Relaxed structures: Ti5Ge3

In Ti5Ge3, one Ti atom in 20 (15-fold site) was replaced by Mn or Zr. All runs used one cell of 32 atoms, in which the atoms and the lattice relaxed.

Mn substituting for Ti (15-fold site) in Ti5Ge3 (P63/mcm), 1 in 20, spin-polarized, relaxed in PBEsol:
{"group": "Amm2", "cell": {"a": 10.292, "b": 12.879, "c": 7.52}, "sites": [["Ge", "2a", 0, 0, 0.6082], ["Ge", "2b", 0.5, 0, 0.6113], ["Ge", "4c", 0.2508, 0, 0.3904], ["Ge", "4d", 0, 0.195, 0.1947], ["Ge", "4e", 0.5, 0.1924, 0.1966], ["Ge", "8f", 0.2501, 0.1953, 0.8043], ["Mn", "2b", 0.5, 0, 0.2606], ["Ti", "2a", 0, 0, 0.2512], ["Ti", "4c", 0.2498, 0, 0.7468], ["Ti", "4d", 0, 0.124, 0.8751], ["Ti", "4e", 0.5, 0.1233, 0.8766], ["Ti", "8f", 0.1256, 0.1672, 0.4994], ["Ti", "8f", 0.2497, 0.123, 0.1226], ["Ti", "8f", 0.3755, 0.1672, 0.5009]]}

Zr substituting for Ti (15-fold site) in Ti5Ge3 (P63/mcm), 1 in 20, relaxed in PBEsol:
{"group": "Amm2", "cell": {"a": 10.324, "b": 13.122, "c": 7.478}, "sites": [["Ge", "2a", 0, 0, 0.6128], ["Ge", "2b", 0.5, 0, 0.6104], ["Ge", "4c", 0.254, 0, 0.391], ["Ge", "4d", 0, 0.2002, 0.1934], ["Ge", "4e", 0.5, 0.1947, 0.1949], ["Ge", "8f", 0.2498, 0.1946, 0.8058], ["Ti", "2b", 0.5, 0, 0.2472], ["Ti", "4c", 0.2495, 0, 0.755], ["Ti", "4d", 0, 0.1267, 0.8736], ["Ti", "4e", 0.5, 0.126, 0.8738], ["Ti", "8f", 0.1259, 0.1653, 0.4988], ["Ti", "8f", 0.2518, 0.1273, 0.1272], ["Ti", "8f", 0.3755, 0.1667, 0.5007], ["Zr", "2a", 0, 0, 0.2364]]}
